Relaxed structures: ScAl3N4

Biaxial strain was applied to ScAl3N4 in the (0001) plane. Positive strain is tensile. Indices refer to the conventional cell of the ordered crystal (P3m1). The atoms and the rest of the lattice relaxed, so that the only stress is the imposed one.

ScAl3N4 (P3m1), relaxed in r2SCAN (VASP):
{"group": "P3m1", "cell": {"a": 3.195, "c": 10.283}, "sites": [["Al", "1a", 0, 0, 0.7503], ["Al", "1c", "2/3", "1/3", 0.5127], ["Al", "1c", "2/3", "1/3", 0.9881], ["N", "1a", 0, 0, 0.4579], ["N", "1a", 0, 0, 0.9351], ["N", "1c", "2/3", "1/3", 0.1711], ["N", "1c", "2/3", "1/3", 0.6973], ["Sc", "1a", 0, 0, 0.2475]]}

ScAl3N4 (P3m1), relaxed in vdW-DF2 (VASP):
{"group": "P3m1", "cell": {"a": 3.241, "c": 10.507}, "sites": [["Al", "1a", 0, 0, 0.7508], ["Al", "1c", "2/3", "1/3", 0.5123], ["Al", "1c", "2/3", "1/3", 0.9893], ["N", "1a", 0, 0, 0.4569], ["N", "1a", 0, 0, 0.9348], ["N", "1c", "2/3", "1/3", 0.1713], ["N", "1c", "2/3", "1/3", 0.6962], ["Sc", "1a", 0, 0, 0.2483]]}

ScAl3N4 (P3m1), relaxed in LDA (Quantum ESPRESSO):
{"group": "P3m1", "cell": {"a": 3.176, "c": 10.169}, "sites": [["Al", "1a", 0, 0, 0.7498], ["Al", "1c", "2/3", "1/3", 0.5109], ["Al", "1c", "2/3", "1/3", 0.989], ["N", "1a", 0, 0, 0.4564], ["N", "1a", 0, 0, 0.9361], ["N", "1c", "2/3", "1/3", 0.1733], ["N", "1c", "2/3", "1/3", 0.697], ["Sc", "1a", 0, 0, 0.2475]]}

ScAl3N4 (P3m1), relaxed in r2SCAN+rVV10 (VASP):
{"group": "P3m1", "cell": {"a": 3.192, "c": 10.269}, "sites": [["Al", "1a", 0, 0, 0.7502], ["Al", "1c", "2/3", "1/3", 0.5126], ["Al", "1c", "2/3", "1/3", 0.9881], ["N", "1a", 0, 0, 0.4578], ["N", "1a", 0, 0, 0.9351], ["N", "1c", "2/3", "1/3", 0.1712], ["N", "1c", "2/3", "1/3", 0.6973], ["Sc", "1a", 0, 0, 0.2476]]}

ScAl3N4 (P3m1), -1% biaxial strain in the (0001) plane, relaxed in r2SCAN (VASP):
{"group": "P3m1", "cell": {"a": 3.163, "c": 10.356}, "sites": [["Al", "1a", 0, 0, 0.7508], ["Al", "1c", "2/3", "1/3", 0.5134], ["Al", "1c", "2/3", "1/3", 0.9885], ["N", "1a", 0, 0, 0.4575], ["N", "1a", 0, 0, 0.9342], ["N", "1c", "2/3", "1/3", 0.1701], ["N", "1c", "2/3", "1/3", 0.6966], ["Sc", "1a", 0, 0, 0.2489]]}

ScAl3N4 (P3m1), -1% biaxial strain in the (0001) plane, relaxed in PBEsol (VASP):
{"group": "P3m1", "cell": {"a": 3.167, "c": 10.331}, "sites": [["Al", "1a", 0, 0, 0.7505], ["Al", "1c", "2/3", "1/3", 0.5122], ["Al", "1c", "2/3", "1/3", 0.9891], ["N", "1a", 0, 0, 0.4563], ["N", "1a", 0, 0, 0.9349], ["N", "1c", "2/3", "1/3", 0.1717], ["N", "1c", "2/3", "1/3", 0.6965], ["Sc", "1a", 0, 0, 0.2488]]}

ScAl3N4 (P3m1), -1% biaxial strain in the (0001) plane, relaxed in vdW-DF2 (VASP):
{"group": "P3m1", "cell": {"a": 3.209, "c": 10.568}, "sites": [["Al", "1a", 0, 0, 0.7512], ["Al", "1c", "2/3", "1/3", 0.513], ["Al", "1c", "2/3", "1/3", 0.9895], ["N", "1a", 0, 0, 0.4567], ["N", "1a", 0, 0, 0.9341], ["N", "1c", "2/3", "1/3", 0.1703], ["N", "1c", "2/3", "1/3", 0.6958], ["Sc", "1a", 0, 0, 0.2495]]}

ScAl3N4 (P3m1), -1% biaxial strain in the (0001) plane, relaxed in LDA (Quantum ESPRESSO):
{"group": "P3m1", "cell": {"a": 3.144, "c": 10.252}, "sites": [["Al", "1a", 0, 0, 0.7505], ["Al", "1c", "2/3", "1/3", 0.5117], ["Al", "1c", "2/3", "1/3", 0.9895], ["N", "1a", 0, 0, 0.4559], ["N", "1a", 0, 0, 0.9351], ["N", "1c", "2/3", "1/3", 0.1722], ["N", "1c", "2/3", "1/3", 0.6962], ["Sc", "1a", 0, 0, 0.2489]]}

ScAl3N4 (P3m1), -1% biaxial strain in the (0001) plane, relaxed in r2SCAN+rVV10 (VASP):
{"group": "P3m1", "cell": {"a": 3.16, "c": 10.343}, "sites": [["Al", "1a", 0, 0, 0.7508], ["Al", "1c", "2/3", "1/3", 0.5133], ["Al", "1c", "2/3", "1/3", 0.9886], ["N", "1a", 0, 0, 0.4574], ["N", "1a", 0, 0, 0.9342], ["N", "1c", "2/3", "1/3", 0.1702], ["N", "1c", "2/3", "1/3", 0.6966], ["Sc", "1a", 0, 0, 0.2489]]}

ScAl3N4 (P3m1), -0.5% biaxial strain in the (0001) plane, relaxed in r2SCAN (VASP):
{"group": "P3m1", "cell": {"a": 3.179, "c": 10.321}, "sites": [["Al", "1a", 0, 0, 0.7506], ["Al", "1c", "2/3", "1/3", 0.5131], ["Al", "1c", "2/3", "1/3", 0.9883], ["N", "1a", 0, 0, 0.4577], ["N", "1a", 0, 0, 0.9346], ["N", "1c", "2/3", "1/3", 0.1706], ["N", "1c", "2/3", "1/3", 0.697], ["Sc", "1a", 0, 0, 0.2482]]}

ScAl3N4 (P3m1), -0.5% biaxial strain in the (0001) plane, relaxed in PBEsol (VASP):
{"group": "P3m1", "cell": {"a": 3.183, "c": 10.291}, "sites": [["Al", "1a", 0, 0, 0.7502], ["Al", "1c", "2/3", "1/3", 0.5118], ["Al", "1c", "2/3", "1/3", 0.9888], ["N", "1a", 0, 0, 0.4565], ["N", "1a", 0, 0, 0.9354], ["N", "1c", "2/3", "1/3", 0.1722], ["N", "1c", "2/3", "1/3", 0.6968], ["Sc", "1a", 0, 0, 0.2481]]}

ScAl3N4 (P3m1), -0.5% biaxial strain in the (0001) plane, relaxed in vdW-DF2 (VASP):
{"group": "P3m1", "cell": {"a": 3.225, "c": 10.538}, "sites": [["Al", "1a", 0, 0, 0.751], ["Al", "1c", "2/3", "1/3", 0.5127], ["Al", "1c", "2/3", "1/3", 0.9894], ["N", "1a", 0, 0, 0.4568], ["N", "1a", 0, 0, 0.9344], ["N", "1c", "2/3", "1/3", 0.1708], ["N", "1c", "2/3", "1/3", 0.696], ["Sc", "1a", 0, 0, 0.2489]]}

ScAl3N4 (P3m1), -0.5% biaxial strain in the (0001) plane, relaxed in LDA (Quantum ESPRESSO):
{"group": "P3m1", "cell": {"a": 3.16, "c": 10.212}, "sites": [["Al", "1a", 0, 0, 0.7502], ["Al", "1c", "2/3", "1/3", 0.5113], ["Al", "1c", "2/3", "1/3", 0.9893], ["N", "1a", 0, 0, 0.4561], ["N", "1a", 0, 0, 0.9356], ["N", "1c", "2/3", "1/3", 0.1727], ["N", "1c", "2/3", "1/3", 0.6966], ["Sc", "1a", 0, 0, 0.2482]]}

ScAl3N4 (P3m1), -0.5% biaxial strain in the (0001) plane, relaxed in r2SCAN+rVV10 (VASP):
{"group": "P3m1", "cell": {"a": 3.176, "c": 10.307}, "sites": [["Al", "1a", 0, 0, 0.7505], ["Al", "1c", "2/3", "1/3", 0.513], ["Al", "1c", "2/3", "1/3", 0.9884], ["N", "1a", 0, 0, 0.4576], ["N", "1a", 0, 0, 0.9347], ["N", "1c", "2/3", "1/3", 0.1707], ["N", "1c", "2/3", "1/3", 0.6969], ["Sc", "1a", 0, 0, 0.2483]]}

ScAl3N4 (P3m1), +0.5% biaxial strain in the (0001) plane, relaxed in r2SCAN (VASP):
{"group": "P3m1", "cell": {"a": 3.211, "c": 10.244}, "sites": [["Al", "1a", 0, 0, 0.75], ["Al", "1c", "2/3", "1/3", 0.5124], ["Al", "1c", "2/3", "1/3", 0.9878], ["N", "1a", 0, 0, 0.4581], ["N", "1a", 0, 0, 0.9356], ["N", "1c", "2/3", "1/3", 0.1716], ["N", "1c", "2/3", "1/3", 0.6977], ["Sc", "1a", 0, 0, 0.2468]]}

ScAl3N4 (P3m1), +0.5% biaxial strain in the (0001) plane, relaxed in PBEsol (VASP):
{"group": "P3m1", "cell": {"a": 3.215, "c": 10.205}, "sites": [["Al", "1a", 0, 0, 0.7495], ["Al", "1c", "2/3", "1/3", 0.511], ["Al", "1c", "2/3", "1/3", 0.9883], ["N", "1a", 0, 0, 0.4571], ["N", "1a", 0, 0, 0.9364], ["N", "1c", "2/3", "1/3", 0.1734], ["N", "1c", "2/3", "1/3", 0.6977], ["Sc", "1a", 0, 0, 0.2466]]}

ScAl3N4 (P3m1), +0.5% biaxial strain in the (0001) plane, relaxed in vdW-DF2 (VASP):
{"group": "P3m1", "cell": {"a": 3.257, "c": 10.476}, "sites": [["Al", "1a", 0, 0, 0.7506], ["Al", "1c", "2/3", "1/3", 0.512], ["Al", "1c", "2/3", "1/3", 0.9893], ["N", "1a", 0, 0, 0.457], ["N", "1a", 0, 0, 0.9351], ["N", "1c", "2/3", "1/3", 0.1718], ["N", "1c", "2/3", "1/3", 0.6965], ["Sc", "1a", 0, 0, 0.2478]]}

ScAl3N4 (P3m1), +0.5% biaxial strain in the (0001) plane, relaxed in LDA (Quantum ESPRESSO):
{"group": "P3m1", "cell": {"a": 3.191, "c": 10.125}, "sites": [["Al", "1a", 0, 0, 0.7495], ["Al", "1c", "2/3", "1/3", 0.5104], ["Al", "1c", "2/3", "1/3", 0.9887], ["N", "1a", 0, 0, 0.4566], ["N", "1a", 0, 0, 0.9367], ["N", "1c", "2/3", "1/3", 0.1739], ["N", "1c", "2/3", "1/3", 0.6974], ["Sc", "1a", 0, 0, 0.2467]]}

ScAl3N4 (P3m1), +0.5% biaxial strain in the (0001) plane, relaxed in r2SCAN+rVV10 (VASP):
{"group": "P3m1", "cell": {"a": 3.208, "c": 10.228}, "sites": [["Al", "1a", 0, 0, 0.7499], ["Al", "1c", "2/3", "1/3", 0.5122], ["Al", "1c", "2/3", "1/3", 0.9879], ["N", "1a", 0, 0, 0.458], ["N", "1a", 0, 0, 0.9356], ["N", "1c", "2/3", "1/3", 0.1717], ["N", "1c", "2/3", "1/3", 0.6977], ["Sc", "1a", 0, 0, 0.2469]]}

ScAl3N4 (P3m1), +1% biaxial strain in the (0001) plane, relaxed in r2SCAN (VASP):
{"group": "P3m1", "cell": {"a": 3.227, "c": 10.203}, "sites": [["Al", "1a", 0, 0, 0.7497], ["Al", "1c", "2/3", "1/3", 0.512], ["Al", "1c", "2/3", "1/3", 0.9876], ["N", "1a", 0, 0, 0.4584], ["N", "1a", 0, 0, 0.936], ["N", "1c", "2/3", "1/3", 0.1722], ["N", "1c", "2/3", "1/3", 0.6981], ["Sc", "1a", 0, 0, 0.2461]]}

ScAl3N4 (P3m1), +1% biaxial strain in the (0001) plane, relaxed in PBEsol (VASP):
{"group": "P3m1", "cell": {"a": 3.231, "c": 10.16}, "sites": [["Al", "1a", 0, 0, 0.7492], ["Al", "1c", "2/3", "1/3", 0.5106], ["Al", "1c", "2/3", "1/3", 0.988], ["N", "1a", 0, 0, 0.4574], ["N", "1a", 0, 0, 0.9369], ["N", "1c", "2/3", "1/3", 0.174], ["N", "1c", "2/3", "1/3", 0.6981], ["Sc", "1a", 0, 0, 0.2458]]}

ScAl3N4 (P3m1), +1% biaxial strain in the (0001) plane, relaxed in vdW-DF2 (VASP):
{"group": "P3m1", "cell": {"a": 3.274, "c": 10.445}, "sites": [["Al", "1a", 0, 0, 0.7504], ["Al", "1c", "2/3", "1/3", 0.5117], ["Al", "1c", "2/3", "1/3", 0.9892], ["N", "1a", 0, 0, 0.457], ["N", "1a", 0, 0, 0.9355], ["N", "1c", "2/3", "1/3", 0.1723], ["N", "1c", "2/3", "1/3", 0.6967], ["Sc", "1a", 0, 0, 0.2472]]}

ScAl3N4 (P3m1), +1% biaxial strain in the (0001) plane, relaxed in LDA (Quantum ESPRESSO):
{"group": "P3m1", "cell": {"a": 3.207, "c": 10.079}, "sites": [["Al", "1a", 0, 0, 0.7491], ["Al", "1c", "2/3", "1/3", 0.5099], ["Al", "1c", "2/3", "1/3", 0.9885], ["N", "1a", 0, 0, 0.4569], ["N", "1a", 0, 0, 0.9373], ["N", "1c", "2/3", "1/3", 0.1746], ["N", "1c", "2/3", "1/3", 0.6979], ["Sc", "1a", 0, 0, 0.2459]]}

ScAl3N4 (P3m1), +1% biaxial strain in the (0001) plane, relaxed in r2SCAN+rVV10 (VASP):
{"group": "P3m1", "cell": {"a": 3.224, "c": 10.186}, "sites": [["Al", "1a", 0, 0, 0.7496], ["Al", "1c", "2/3", "1/3", 0.5119], ["Al", "1c", "2/3", "1/3", 0.9877], ["N", "1a", 0, 0, 0.4583], ["N", "1a", 0, 0, 0.9361], ["N", "1c", "2/3", "1/3", 0.1723], ["N", "1c", "2/3", "1/3", 0.6981], ["Sc", "1a", 0, 0, 0.2461]]}

ScAl3N4 (P3m1), +1% biaxial strain in the (0001) plane, other dimensions held, relaxed in r2SCAN (VASP):
{"group": "P3m1", "cell": {"a": 3.227, "c": 10.283}, "sites": [["Al", "1a", 0, 0, 0.7501], ["Al", "1c", "2/3", "1/3", 0.5124], ["Al", "1c", "2/3", "1/3", 0.988], ["N", "1a", 0, 0, 0.458], ["N", "1a", 0, 0, 0.9356], ["N", "1c", "2/3", "1/3", 0.1718], ["N", "1c", "2/3", "1/3", 0.6977], ["Sc", "1a", 0, 0, 0.2465]]}

ScAl3N4 (P3m1), +1% biaxial strain in the (0001) plane, other dimensions held, relaxed in PBEsol (VASP):
{"group": "P3m1", "cell": {"a": 3.231, "c": 10.249}, "sites": [["Al", "1a", 0, 0, 0.7496], ["Al", "1c", "2/3", "1/3", 0.511], ["Al", "1c", "2/3", "1/3", 0.9885], ["N", "1a", 0, 0, 0.4569], ["N", "1a", 0, 0, 0.9365], ["N", "1c", "2/3", "1/3", 0.1735], ["N", "1c", "2/3", "1/3", 0.6976], ["Sc", "1a", 0, 0, 0.2464]]}

ScAl3N4 (P3m1), +1% biaxial strain in the (0001) plane, other dimensions held, relaxed in vdW-DF2 (VASP):
{"group": "P3m1", "cell": {"a": 3.274, "c": 10.508}, "sites": [["Al", "1a", 0, 0, 0.7506], ["Al", "1c", "2/3", "1/3", 0.512], ["Al", "1c", "2/3", "1/3", 0.9894], ["N", "1a", 0, 0, 0.4568], ["N", "1a", 0, 0, 0.9352], ["N", "1c", "2/3", "1/3", 0.172], ["N", "1c", "2/3", "1/3", 0.6965], ["Sc", "1a", 0, 0, 0.2475]]}

ScAl3N4 (P3m1), +1% biaxial strain in the (0001) plane, other dimensions held, relaxed in LDA (Quantum ESPRESSO):
{"group": "P3m1", "cell": {"a": 3.207, "c": 10.17}, "sites": [["Al", "1a", 0, 0, 0.7496], ["Al", "1c", "2/3", "1/3", 0.5104], ["Al", "1c", "2/3", "1/3", 0.9889], ["N", "1a", 0, 0, 0.4565], ["N", "1a", 0, 0, 0.9367], ["N", "1c", "2/3", "1/3", 0.1741], ["N", "1c", "2/3", "1/3", 0.6974], ["Sc", "1a", 0, 0, 0.2465]]}

ScAl3N4 (P3m1), +1% biaxial strain in the (0001) plane, other dimensions held, relaxed in r2SCAN+rVV10 (VASP):
{"group": "P3m1", "cell": {"a": 3.224, "c": 10.269}, "sites": [["Al", "1a", 0, 0, 0.75], ["Al", "1c", "2/3", "1/3", 0.5122], ["Al", "1c", "2/3", "1/3", 0.9881], ["N", "1a", 0, 0, 0.4579], ["N", "1a", 0, 0, 0.9357], ["N", "1c", "2/3", "1/3", 0.1719], ["N", "1c", "2/3", "1/3", 0.6977], ["Sc", "1a", 0, 0, 0.2466]]}
